CsCuS2 (Cmcm)

CsCuS2 was modelled from CsCuO2 (Cmcm) by replacing O by S.

Method
The geometry is from PBEsol (VASP, 520 eV cutoff) under symmetry constraints. Single-point runs followed with the hybrid HSE03 (VASP) and r2SCAN (Quantum ESPRESSO).

Computing times, on virtual CPUs of a shared server
Method | k-points | One run
PBEsol (VASP) | 5×5×5 | not given
r2SCAN (Quantum ESPRESSO) | 5×5×5 | 16 min on 12 CPUs
HSE03 (VASP) | 3×3×3 | not given
One run is the wall time to compute the 8-atom cell from scratch, at fixed geometry with those k-points, plus any analysis of its bands, orbitals and charges, which differs between methods.

The HSE03 k-mesh misses a band edge, which was reached by a step of 0.21 eV along the PBEsol bands. The formation energy's elemental references include the S8 molecule. In PBEsol, the valence edge lies off the points of symmetry and was only roughly located, which at times puts the hole mass 10% or more off.

Properties
Band gap (eV): PBEsol gives 0.91, HSE03 gives 1.55, r2SCAN gives 1.08
Formation energy (eV/atom): PBEsol gives −0.595
Volume per atom (Å³): PBEsol gives 33.93
Harmonic-mean electron mass (m_e): PBEsol gives 0.948, r2SCAN gives 0.966
Harmonic-mean hole mass (m_e): PBEsol gives 2.26, r2SCAN gives 2.37
Highest TO phonon at Γ (cm⁻¹): PBEsol gives 401

In PBEsol the gap is indirect; the valence edge is mainly S p and Cu d; the conduction edge is mainly S p and Cu d.

Stability
At 0 K, PBEsol finds a vibration that is very soft or unstable.

Structure
The crystal is orthorhombic (Cmcm). Its primitive cell in POSCAR format:
CsCuS2
1.0
3.039 -6.7119 0
3.039 6.7119 0
0 0 6.6536
S Cu Cs
4 2 2
Direct
0.1058 0.8942 0.0044
0.8942 0.1058 0.9956
0.8942 0.1058 0.5044
0.1058 0.8942 0.4956
0.0026 0.9974 0.75
0.9974 0.0026 0.25
0.33 0.67 0.75
0.67 0.33 0.25